HfNb3S6Te2 (P3m1)

HfNb3S6Te2 was derived from ZrMo3S6Te2 (P3m1; itself made from Mo2S3Te by substitution) by replacing Zr by Hf, then replacing Mo by Nb.

Structure relaxed by r2SCAN+D3(BJ) in a DFT program. Relaxed separately: the hybrid HSE06+D3(BJ) and rVV10.

Computing times, on virtual CPUs of a shared AMD EPYC server
Method | k-points | One run
r2SCAN+D3(BJ) | 10×10×1 | 60 s on 1 CPU
rVV10 | 10×10×1 | 38 s on 1 CPU
r2SCAN+D3(BJ) (second run) | 10×10×1 | 31 s on 1 CPU
HSE06+D3(BJ) | 10×10×1 | 95 s on 4 CPUs
One run is the wall time to compute the 12-atom cell from scratch, at fixed geometry with those k-points, plus any analysis of its bands, orbitals and charges, which differs between methods.

The formation energy's elemental references include the S8 molecule. HSE06+D3(BJ): In tests on layered crystals, this functional made a layer's own lattice about 1% too small, and put the layers about 3% too close. HSE06+D3(BJ) tends to make a metal's bands too wide and its moments too large, so a GGA is often nearer to measurement. The density of states is a broadened average over interpolated bands, and can be 20% or more from the value at the Fermi level itself.

The crystal is trigonal, P3m1 (No. 156), with a = 3.469 Å, c = 25.204 Å. Its sites are S 1c (2/3, 1/3, 0.4321), 1c (2/3, 1/3, 0.3079), 1b (1/3, 2/3, 0.1911), 1c (2/3, 1/3, 0.9296), 1c (2/3, 1/3, 0.8099), 1b (1/3, 2/3, 0.6961); Hf 1b (1/3, 2/3, 0.3696); Nb 1c (2/3, 1/3, 0.1350), 1b (1/3, 2/3, 0.8693), 1c (2/3, 1/3, 0.6402); Te 1b (1/3, 2/3, 0.0570), 1b (1/3, 2/3, 0.5622).

At 0 K, r2SCAN+D3(BJ) finds a vibration that is very soft or unstable.

Property | Method and value
Formation energy (eV/atom) | r2SCAN+D3(BJ) gives −1.164, HSE06+D3(BJ) gives −1.152, rVV10 gives −1.029
Volume per atom (Å³) | r2SCAN+D3(BJ) gives 21.89, HSE06+D3(BJ) gives 20.38, rVV10 gives 22.56
Density of states within 0.4 eV of E_F (states/eV per atom) | r2SCAN+D3(BJ) gives 0.59, HSE06+D3(BJ) gives 0.48, rVV10 gives 0.65
Highest phonon at Γ (cm⁻¹) | r2SCAN+D3(BJ) gives 386, rVV10 gives 365

It has no band gap in r2SCAN+D3(BJ), and the states at the Fermi level are mainly Nb d. It has none in HSE06+D3(BJ) either.